Relaxed structures: BaSnN2

In BaSnN2, a fraction x of the Ba atoms was replaced by Sr. Every composition used one cell of 8 atoms with 2 of these sites, and the atoms and the lattice relaxed.

BaSnN2 (I-42d), relaxed in PBEsol+D3(BJ)-ATM (our DFT code):
{"group": "I-42d", "cell": {"a": 6.095, "c": 7.579}, "sites": [["Ba", "4a", 0, 0, 0], ["N", "8d", 0.1703, 0.25, 0.625], ["Sn", "4b", 0, 0, 0.5]]}

BaSnN2 (I-42d), relaxed in mBEEF (VASP):
{"group": "I-42d", "cell": {"a": 6.1, "c": 8.077}, "sites": [["Ba", "4a", 0, 0, 0], ["N", "8d", 0.1657, 0.25, 0.625], ["Sn", "4b", 0, 0, 0.5]]}

BaSnN2 (I-42d), relaxed in rSCAN (VASP):
{"group": "I-42d", "cell": {"a": 6.129, "c": 7.897}, "sites": [["Ba", "4a", 0, 0, 0], ["N", "8d", 0.1645, 0.25, 0.625], ["Sn", "4b", 0, 0, 0.5]]}

BaSnN2 (I-42d), relaxed in rev-vdW-DF2 (CP2K):
{"group": "I-42d", "cell": {"a": 6.211, "c": 7.871}, "sites": [["Ba", "4a", 0, 0, 0], ["N", "8d", 0.169, 0.25, 0.625], ["Sn", "4b", 0, 0, 0.5]]}

BaSrSn2N4 (I-4), relaxed in PBEsol+D3(BJ)-ATM (our DFT code):
{"group": "I-4", "cell": {"a": 5.993, "c": 7.551}, "sites": [["Ba", "2c", 0, 0.5, 0.25], ["N", "8g", 0.179, 0.2586, 0.6158], ["Sn", "2b", 0, 0, 0.5], ["Sn", "2d", 0, 0.5, 0.75], ["Sr", "2a", 0, 0, 0]]}

BaSrSn2N4 (I-4), relaxed in mBEEF (VASP):
{"group": "I-4", "cell": {"a": 5.997, "c": 8.045}, "sites": [["Ba", "2c", 0, 0.5, 0.25], ["N", "8g", 0.1744, 0.2573, 0.6179], ["Sn", "2b", 0, 0, 0.5], ["Sn", "2d", 0, 0.5, 0.75], ["Sr", "2a", 0, 0, 0]]}

BaSrSn2N4 (I-4), relaxed in rSCAN (VASP):
{"group": "I-4", "cell": {"a": 6.022, "c": 7.866}, "sites": [["Ba", "2c", 0, 0.5, 0.25], ["N", "8g", 0.1738, 0.2581, 0.6168], ["Sn", "2b", 0, 0, 0.5], ["Sn", "2d", 0, 0.5, 0.75], ["Sr", "2a", 0, 0, 0]]}

BaSrSn2N4 (I-4), relaxed in rev-vdW-DF2 (CP2K):
{"group": "I-4", "cell": {"a": 6.094, "c": 7.85}, "sites": [["Ba", "2c", 0, 0.5, 0.25], ["N", "8g", 0.1782, 0.2592, 0.6158], ["Sn", "2b", 0, 0, 0.5], ["Sn", "2d", 0, 0.5, 0.75], ["Sr", "2a", 0, 0, 0]]}

SrSnN2 (I-42d), relaxed in PBEsol+D3(BJ)-ATM (our DFT code):
{"group": "I-42d", "cell": {"a": 5.899, "c": 7.45}, "sites": [["N", "8d", 0.1883, 0.25, 0.625], ["Sn", "4b", 0, 0, 0.5], ["Sr", "4a", 0, 0, 0]]}

SrSnN2 (I-42d), relaxed in mBEEF (VASP):
{"group": "I-42d", "cell": {"a": 5.91, "c": 7.965}, "sites": [["N", "8d", 0.1831, 0.25, 0.625], ["Sn", "4b", 0, 0, 0.5], ["Sr", "4a", 0, 0, 0]]}

SrSnN2 (I-42d), relaxed in rSCAN (VASP):
{"group": "I-42d", "cell": {"a": 5.926, "c": 7.76}, "sites": [["N", "8d", 0.1834, 0.25, 0.625], ["Sn", "4b", 0, 0, 0.5], ["Sr", "4a", 0, 0, 0]]}

SrSnN2 (I-42d), relaxed in rev-vdW-DF2 (CP2K):
{"group": "I-42d", "cell": {"a": 5.985, "c": 7.757}, "sites": [["N", "8d", 0.1879, 0.25, 0.625], ["Sn", "4b", 0, 0, 0.5], ["Sr", "4a", 0, 0, 0]]}
